Crystal record: Mn6NiAl (Pm-3)

Mn6NiAl was built from V6NiAl (Pm-3) by replacing V by Mn.

We optimised the atoms and lattice with plane-wave r2SCAN in our DFT code, keeping the symmetry. We then ran LDA+SOC (VASP) on the result. For comparison we relaxed it with PBEsol (our DFT code) and the machine-learned potential PET-OMat-S.

Computing times, on virtual CPUs of a shared AMD EPYC server
Method | k-points | One run
r2SCAN (our DFT code) | 8×8×8 | 1.9 min on 1 CPU
PBEsol (our DFT code) | 8×8×8 | 58 s on 1 CPU
LDA+SOC (VASP) | 8×8×8 | not given
MS-PBEl (VASP) | 8×8×8 | not given
r2SCAN+rVV10 (our DFT code) | 8×8×8 | 48 s on 1 CPU
PET-OMat-S | n/a | under 1 s on 1 CPU
One run is the wall time to compute the 8-atom cell from scratch, at fixed geometry with those k-points, plus any analysis of its bands, orbitals and charges, which differs between methods.

r2SCAN tends to overstate a metal's moments. The formation energy's elemental references include antiferromagnetic fcc Mn. The density of states is a broadened average over interpolated bands, and can be 20% or more from the value at the Fermi level itself. The spins were started parallel, and another order may lie lower.

The crystal is cubic (Pm-3). Its primitive cell in fractional coordinates:
a, b, c = 4.873, 4.873, 4.873 Å; α, β, γ = 90°, 90°, 90°
Al 0.5 0.5 0.5
Mn 0.2467 0 0.5
Mn 0.7533 0 0.5
Mn 0.5 0.2467 0
Mn 0.5 0.7533 0
Mn 0 0.5 0.2467
Mn 0 0.5 0.7533
Ni 0 0 0

At 0 K, r2SCAN finds a vibration that is very soft or unstable. In r2SCAN it is unstable against its elements.

Property | Method and value
Formation energy (eV/atom) | r2SCAN gives 0.066, PBEsol gives −0.029, PET-OMat-S gives −0.064
Spin moment per atom (μB) | r2SCAN gives 2.82, PBEsol gives 0.24, LDA+SOC gives 1.79
Volume per atom (Å³) | r2SCAN gives 14.46, PBEsol gives 10.71, PET-OMat-S gives 11.21
Bulk modulus (GPa) | PET-OMat-S gives 167
Density of states at E_F (states/eV per atom) | r2SCAN gives 0.60, PBEsol gives 1.48, LDA+SOC gives 1.94

It has no band gap in r2SCAN.